Relaxed structures: TlTi5S8

Biaxial strain was applied to TlTi5S8 in the (001) plane. Positive strain is tensile. Indices refer to the conventional cell of the ordered crystal (C2/m). The atoms and the rest of the lattice relaxed, so that the only stress is the imposed one.

TlTi5S8 (C2/m), relaxed in r2SCAN (VASP):
{"group": "C2/m", "cell": {"a": 17.822, "b": 3.432, "c": 8.897, "beta": 104.67}, "sites": [["S", "4i", 0.0761, 0, 0.6648], ["S", "4i", 0.0881, 0.5, 0.3288], ["S", "4i", 0.1626, 0.5, 0.9955], ["S", "4i", 0.2427, 0.5, 0.6688], ["Ti", "2d", 0, 0.5, 0.5], ["Ti", "4i", 0.163, 0, 0.494], ["Ti", "4i", 0.2072, 0, 0.8478], ["Tl", "2a", 0, 0, 0]]}

TlTi5S8 (C2/m), relaxed in PBEsol (VASP):
{"group": "C2/m", "cell": {"a": 17.439, "b": 3.351, "c": 8.825, "beta": 104.4}, "sites": [["S", "4i", 0.0762, 0, 0.668], ["S", "4i", 0.0882, 0.5, 0.3266], ["S", "4i", 0.1597, 0.5, 0.9994], ["S", "4i", 0.244, 0.5, 0.6736], ["Ti", "2d", 0, 0.5, 0.5], ["Ti", "4i", 0.1638, 0, 0.4945], ["Ti", "4i", 0.2075, 0, 0.8522], ["Tl", "2a", 0, 0, 0]]}

TlTi5S8 (C2/m), -2.4% biaxial strain in the (001) plane, relaxed in r2SCAN (VASP):
{"group": "C2/m", "cell": {"a": 17.39, "b": 3.349, "c": 9.064, "beta": 104.25}, "sites": [["S", "4i", 0.0764, 0, 0.6647], ["S", "4i", 0.0887, 0.5, 0.331], ["S", "4i", 0.1603, 0.5, 0.996], ["S", "4i", 0.2439, 0.5, 0.672], ["Ti", "2d", 0, 0.5, 0.5], ["Ti", "4i", 0.1646, 0, 0.4948], ["Ti", "4i", 0.2076, 0, 0.8497], ["Tl", "2a", 0, 0, 0]]}

TlTi5S8 (C2/m), -2.4% biaxial strain in the (001) plane, relaxed in PBEsol (VASP):
{"group": "C2/m", "cell": {"a": 17.02, "b": 3.27, "c": 8.977, "beta": 103.98}, "sites": [["S", "4i", 0.0761, 0, 0.6687], ["S", "4i", 0.0888, 0.5, 0.3287], ["S", "4i", 0.1575, 0.5, 0.9993], ["S", "4i", 0.2454, 0.5, 0.6762], ["Ti", "2d", 0, 0.5, 0.5], ["Ti", "4i", 0.1649, 0, 0.4965], ["Ti", "4i", 0.2078, 0, 0.8531], ["Tl", "2a", 0, 0, 0]]}

TlTi5S8 (C2/m), -1.2% biaxial strain in the (001) plane, relaxed in r2SCAN (VASP):
{"group": "C2/m", "cell": {"a": 17.604, "b": 3.39, "c": 8.986, "beta": 104.46}, "sites": [["S", "4i", 0.0763, 0, 0.6646], ["S", "4i", 0.0884, 0.5, 0.3301], ["S", "4i", 0.1614, 0.5, 0.9959], ["S", "4i", 0.2433, 0.5, 0.6706], ["Ti", "2d", 0, 0.5, 0.5], ["Ti", "4i", 0.164, 0, 0.4943], ["Ti", "4i", 0.2074, 0, 0.8489], ["Tl", "2a", 0, 0, 0]]}

TlTi5S8 (C2/m), -1.2% biaxial strain in the (001) plane, relaxed in PBEsol (VASP):
{"group": "C2/m", "cell": {"a": 17.23, "b": 3.311, "c": 8.903, "beta": 104.19}, "sites": [["S", "4i", 0.0762, 0, 0.6683], ["S", "4i", 0.0886, 0.5, 0.3277], ["S", "4i", 0.1586, 0.5, 0.9994], ["S", "4i", 0.2447, 0.5, 0.675], ["Ti", "2d", 0, 0.5, 0.5], ["Ti", "4i", 0.1644, 0, 0.4955], ["Ti", "4i", 0.2076, 0, 0.8528], ["Tl", "2a", 0, 0, 0]]}

TlTi5S8 (C2/m), +1.2% biaxial strain in the (001) plane, relaxed in r2SCAN (VASP):
{"group": "C2/m", "cell": {"a": 18.032, "b": 3.473, "c": 8.802, "beta": 104.87}, "sites": [["S", "4i", 0.0757, 0, 0.6654], ["S", "4i", 0.0876, 0.5, 0.3271], ["S", "4i", 0.1637, 0.5, 0.9949], ["S", "4i", 0.2421, 0.5, 0.6664], ["Ti", "2d", 0, 0.5, 0.5], ["Ti", "4i", 0.1613, 0, 0.4942], ["Ti", "4i", 0.2071, 0, 0.8462], ["Tl", "2a", 0, 0, 0]]}

TlTi5S8 (C2/m), +1.2% biaxial strain in the (001) plane, relaxed in PBEsol (VASP):
{"group": "C2/m", "cell": {"a": 17.648, "b": 3.391, "c": 8.746, "beta": 104.63}, "sites": [["S", "4i", 0.0762, 0, 0.6679], ["S", "4i", 0.0878, 0.5, 0.3252], ["S", "4i", 0.1608, 0.5, 0.999], ["S", "4i", 0.2432, 0.5, 0.6719], ["Ti", "2d", 0, 0.5, 0.5], ["Ti", "4i", 0.163, 0, 0.4936], ["Ti", "4i", 0.2074, 0, 0.8513], ["Tl", "2a", 0, 0, 0]]}

TlTi5S8 (C2/m), +2.4% biaxial strain in the (001) plane, relaxed in r2SCAN (VASP):
{"group": "C2/m", "cell": {"a": 18.246, "b": 3.514, "c": 8.713, "beta": 105.13}, "sites": [["S", "4i", 0.0753, 0, 0.6659], ["S", "4i", 0.0868, 0.5, 0.3253], ["S", "4i", 0.1649, 0.5, 0.9941], ["S", "4i", 0.2412, 0.5, 0.6638], ["Ti", "2d", 0, 0.5, 0.5], ["Ti", "4i", 0.1595, 0, 0.4939], ["Ti", "4i", 0.2068, 0, 0.8445], ["Tl", "2a", 0, 0, 0]]}

TlTi5S8 (C2/m), +2.4% biaxial strain in the (001) plane, relaxed in PBEsol (VASP):
{"group": "C2/m", "cell": {"a": 17.858, "b": 3.431, "c": 8.655, "beta": 104.83}, "sites": [["S", "4i", 0.0759, 0, 0.6684], ["S", "4i", 0.0871, 0.5, 0.3232], ["S", "4i", 0.162, 0.5, 0.9984], ["S", "4i", 0.2424, 0.5, 0.6692], ["Ti", "2d", 0, 0.5, 0.5], ["Ti", "4i", 0.1612, 0, 0.4928], ["Ti", "4i", 0.2074, 0, 0.85], ["Tl", "2a", 0, 0, 0]]}

TlTi5S8 (C2/m), +2.4% biaxial strain in the (001) plane, other dimensions held, relaxed in r2SCAN (VASP):
{"group": "C2/m", "cell": {"a": 18.246, "b": 3.514, "c": 8.914, "beta": 105.01}, "sites": [["S", "4i", 0.0761, 0, 0.6633], ["S", "4i", 0.0879, 0.5, 0.3312], ["S", "4i", 0.1652, 0.5, 0.9921], ["S", "4i", 0.2419, 0.5, 0.665], ["Ti", "2d", 0, 0.5, 0.5], ["Ti", "4i", 0.1615, 0, 0.4959], ["Ti", "4i", 0.2072, 0, 0.8444], ["Tl", "2a", 0, 0, 0]]}

TlTi5S8 (C2/m), +2.4% biaxial strain in the (001) plane, other dimensions held, relaxed in PBEsol (VASP):
{"group": "C2/m", "cell": {"a": 17.858, "b": 3.431, "c": 8.838, "beta": 104.73}, "sites": [["S", "4i", 0.0765, 0, 0.6655], ["S", "4i", 0.0881, 0.5, 0.3286], ["S", "4i", 0.1624, 0.5, 0.9964], ["S", "4i", 0.2428, 0.5, 0.6703], ["Ti", "2d", 0, 0.5, 0.5], ["Ti", "4i", 0.1631, 0, 0.4941], ["Ti", "4i", 0.2075, 0, 0.8498], ["Tl", "2a", 0, 0, 0]]}
